Relaxed structures: ScAlB2N4

A uniaxial stress strained ScAlB2N4 along [001]. Positive strain is tensile. Indices refer to the conventional cell of the ordered crystal (Pm). The atoms and the rest of the lattice relaxed, so that the only stress is the imposed one.

ScAlB2N4 (Pm), -1% uniaxial strain along [001], relaxed in PBEsol (Quantum ESPRESSO):
{"group": "Pm", "cell": {"a": 4.447, "b": 2.878, "c": 5.301, "beta": 92.45}, "sites": [["Al", "1b", 0.5072, 0.5, 0.1144], ["B", "1a", 0.503, 0, 0.5864], ["B", "1b", 0.0157, 0.5, 0.412], ["N", "1a", 0.1678, 0, 0.5168], ["N", "1a", 0.5418, 0, 0.8914], ["N", "1b", 0.0738, 0.5, 0.1333], ["N", "1b", 0.6592, 0.5, 0.4689], ["Sc", "1a", 0.0115, 0, 0.8767]]}

ScAlB2N4 (Pm), -2% uniaxial strain along [001], relaxed in PBEsol (Quantum ESPRESSO):
{"group": "Pm", "cell": {"a": 4.466, "b": 2.886, "c": 5.247, "beta": 92.7}, "sites": [["Al", "1b", 0.5039, 0.5, 0.1159], ["B", "1a", 0.5038, 0, 0.5895], ["B", "1b", 0.0174, 0.5, 0.4103], ["N", "1a", 0.1714, 0, 0.5145], ["N", "1a", 0.5406, 0, 0.8944], ["N", "1b", 0.0729, 0.5, 0.1302], ["N", "1b", 0.6627, 0.5, 0.472], ["Sc", "1a", 0.0072, 0, 0.8732]]}

ScAlB2N4 (Pm), -3% uniaxial strain along [001], relaxed in PBEsol (Quantum ESPRESSO):
{"group": "Pm", "cell": {"a": 4.483, "b": 2.896, "c": 5.194, "beta": 92.92}, "sites": [["Al", "1b", 0.5006, 0.5, 0.1178], ["B", "1a", 0.5045, 0, 0.5928], ["B", "1b", 0.019, 0.5, 0.4084], ["N", "1a", 0.1752, 0, 0.5118], ["N", "1a", 0.5394, 0, 0.8976], ["N", "1b", 0.0716, 0.5, 0.1268], ["N", "1b", 0.6665, 0.5, 0.4753], ["Sc", "1a", 0.0032, 0, 0.8695]]}

ScAlB2N4 (Pm), -3% uniaxial strain along [001], other dimensions held, relaxed in PBEsol (Quantum ESPRESSO):
{"group": "Pm", "cell": {"a": 4.428, "b": 2.87, "c": 5.194, "beta": 92.11}, "sites": [["Al", "1b", 0.5027, 0.5, 0.1192], ["B", "1a", 0.5065, 0, 0.5917], ["B", "1b", 0.0185, 0.5, 0.4095], ["N", "1a", 0.1756, 0, 0.5098], ["N", "1a", 0.5376, 0, 0.8965], ["N", "1b", 0.0677, 0.5, 0.1274], ["N", "1b", 0.6654, 0.5, 0.4762], ["Sc", "1a", 0.006, 0, 0.8697]]}
